Crystal record: ZrSnMoSe6 (P-31c)

ZrSnMoSe6 was modelled from ZrSn2S6 (P-31m; itself made from SnS2 by substitution) by rearranging the Zr and Sn atoms into a pattern of space group P-31c, then replacing S by Se, then replacing 50% of the Sn by Mo in an ordered pattern.

How was it computed?
We optimised the atoms and lattice with plane-wave rev-vdW-DF2 in VASP, keeping the symmetry.

Computing times, on virtual CPUs of a shared AMD EPYC server
Method | k-points | One run
rev-vdW-DF2 (VASP) | 6×6×3 | 2.7 min on 12 CPUs
r2SCAN+rVV10 (VASP) | 6×6×3 | 6.8 min on 4 CPUs
HSEsol (VASP) | 3×3×2 | 13 min on 16 CPUs
HSE06 (VASP) | 6×6×4 | 61 min on 16 CPUs
One run is the wall time to compute the 18-atom cell from scratch, at fixed geometry with those k-points, plus any analysis of its bands, orbitals and charges, which differs between methods. HSE06 (VASP) takes its exact exchange from every second k-point along each axis.

A machine-learned potential finds that this structure, once disturbed, distorts and gains at least 6 meV per atom.

Where are the atoms?
data_ZrSnMoSe6
_symmetry_space_group_name_H-M 'P-31c'
_symmetry_Int_Tables_number 163
_cell_length_a 6.588
_cell_length_b 6.588
_cell_length_c 11.583
_cell_angle_alpha 90
_cell_angle_beta 90
_cell_angle_gamma 120
loop_
_atom_site_label
_atom_site_fract_x
_atom_site_fract_y
_atom_site_fract_z
Se1 0.014 0.3174 0.3835
Zr1 0.3333 0.6667 0.25
Sn1 0.6667 0.3333 0.25
Mo1 0 0 0.25

Zr has 6 Se at 2.70 Å; Sn has 6 Se at 2.81 Å; Mo has 6 Se at 2.56 Å.

What does the calculation predict?
Property | rev-vdW-DF2
Formation energy (eV/atom) | −0.633
Volume per atom (Å³) | 24.19

It has no band gap in rev-vdW-DF2. It has none in HSE06 either.